Ag2MnSbS4 (I-42m)

Ag2MnSbS4 was derived from Cu2MnSbS4 (I-42m) by replacing Cu by Ag.

Structure relaxed by r2SCAN in a DFT program. Relaxed separately: the hybrid HSE06, PBEsol and the machine-learned potential MACE-MPA-0.

Computing times, on virtual CPUs of a shared AMD EPYC server
Method | k-points | One run
r2SCAN | 9×9×9 | 2.9 min on 2 CPUs
PBEsol | 9×9×9 | 2.3 min on 1 CPU
HSE06 | 7×7×7 | 63 s on 16 CPUs
MACE-MPA-0 | n/a | under 1 s on 1 CPU
PBEsol+DMFT (w2dynamics) | 6×6×6 | not given
One run is the wall time to compute the 8-atom cell from scratch, at fixed geometry with those k-points, plus any analysis of its bands, orbitals and charges, which differs between methods. DMFT's k-points and times are for primitive cells, which can have fewer atoms, and one run covers its bands and all the iterations of its loop.

A machine-learned potential finds that this structure, once disturbed, distorts and gains at least 8 meV per atom. r2SCAN tends to overstate a metal's moments. The formation energy's elemental references include antiferromagnetic fcc Mn and the S8 molecule. HSE06 tends to make a metal's bands too wide and its moments too large, so a GGA is often nearer to measurement. The density of states is a broadened average over interpolated bands, and can be 20% or more from the value at the Fermi level itself. Bulk Ag2MnSbS4 was computed with parallel spins. At its relaxed geometry under PBEsol, the lower of two antiparallel starts ends about 70 meV per magnetic atom higher, and no other order was tried.

Tetragonal, I-42m (No. 121), with a = 5.697 Å, c = 11.831 Å
S 8i (0.261, 0.261, 0.3809)
Mn 2a (0, 0, 0)
Ag 4d (0, 1/2, 1/4)
Sb 2b (0, 0, 1/2)

At 0 K, r2SCAN finds no imaginary vibration at the zone centre, though PBEsol finds it unstable against strain.

Formation energy (eV/atom): r2SCAN gives −0.377, HSE06 gives −0.368, PBEsol gives −0.201, MACE-MPA-0 gives −0.228
Spin moment per atom (μB): r2SCAN gives 0.51, HSE06 gives 0.50, PBEsol gives 0.50
Volume per atom (Å³): r2SCAN gives 24.00, HSE06 gives 24.52, PBEsol gives 22.68, MACE-MPA-0 gives 24.41
Density of states within 0.4 eV of E_F (states/eV per atom): r2SCAN gives 0.20, HSE06 gives 0.09, PBEsol gives 0.30

It has no band gap in r2SCAN. It has none in HSE06 either. Dynamical mean-field theory (PBEsol+DMFT in w2dynamics; U = 6 eV and J = 0.76 eV on Mn d; a static U of 3 eV on S p and 2 eV on Sb p) describes the paramagnet at 600 K. Such results depend on U and J, and some true Mott insulators stay metals. The paramagnet is a metal whose carriers scatter off the localised d electrons of Mn, so no mass enhancement is given. It has unscreened d moments of up to 4.4 μB.